MoPtZn (P4mm)

This crystal was modelled from MoIrZn (P4mm) by replacing Ir by Pt.

Our DFT code relaxed the cell in r2SCAN, with our DFT code's soft PAW datasets, plane waves to 500 eV, Gaussian smearing of 0.1 eV. A copy was also relaxed with PBEsol (our DFT code).

Computing times, on virtual CPUs of a shared AMD EPYC server
Method | k-points | One run
r2SCAN (our DFT code) | 14×14×4 | 80 s on 1 CPU
PBEsol (our DFT code) | 14×14×4 | 55 s on 1 CPU
r2SCAN+SOC (our DFT code) | 14×14×4 | 86 s on 2 CPUs
MS1 (VASP) | 14×14×4 | not given
HSE06 (our DFT code) | 11×11×3 | 46 s on 4 CPUs
HISS+SOC (our DFT code) | 11×11×3 | 2.1 min on 16 CPUs
One run is the wall time to compute the 6-atom cell from scratch, at fixed geometry with those k-points, plus any analysis of its bands, orbitals and charges, which differs between methods.

The plasma energy is the unscreened one, from the bands' slopes on the Fermi surface, which was sampled on a fine grid of its own, and not on the k-mesh. It is not the plasmon's energy, which is shifted by transitions between bands. Among metals that have been measured, Drude fits to optical data mostly come within 10% of such values for simple and noble metals. They are up to about 40% lower for transition metals and their compounds, and lower still for strongly correlated ones. The mean over directions is a root mean square. Spin-orbit coupling can matter with Pt: in tests on metals with 5d elements, it lowered the plasma energy by 5% typically and 17% at most. The resistivity is only the part that phonons cause in a perfect, ordered crystal, by the Boltzmann equation with harmonic phonons and no thermal expansion. In tests, half of 74 compounds measured 1.1 to 2 times r2SCAN's value, or 1.2 to 2.1 times PBEsol's, in part from their defects. A quarter measured more, carbides often several times as much, and a few about a third less than was computed. Spin-orbit coupling is left out, and can matter with Pt: in tests with Ta, W, Re, Ir and Pt, leaving it out put the resistivity 4 to 36% low. The mean over directions is the inverse of the mean conductivity, and is near a polycrystal's value.

data_MoPtZn
_symmetry_space_group_name_H-M 'P4mm'
_symmetry_Int_Tables_number 99
_cell_length_a 2.719
_cell_length_b 2.719
_cell_length_c 11.961
_cell_angle_alpha 90
_cell_angle_beta 90
_cell_angle_gamma 90
loop_
_atom_site_label
_atom_site_fract_x
_atom_site_fract_y
_atom_site_fract_z
Zn1 0 0 0.6658
Zn2 0.5 0.5 0.8289
Mo1 0 0 0.9949
Mo2 0 0 0.3405
Pt1 0.5 0.5 0.167
Pt2 0.5 0.5 0.506

Method | Formation energy (eV/atom) | Volume per atom (Å³) | Resistivity from phonons at 300 K (mean over directions), in μΩ cm | Drude plasma energy (mean over directions), in eV
r2SCAN | −0.218 | 14.74 | n/a | 5.34
PBEsol | −0.221 | 14.51 | 25.4 | 5.37

It has no band gap in r2SCAN, and the states at the Fermi level are mainly Mo d and Pt d. It has none in HSE06 or HISS+SOC either.

At 0 K, r2SCAN finds an imaginary vibration in a supercell of 432 atoms, which may only come from too few k-points, though PBEsol finds no imaginary vibration in a supercell of 300 atoms.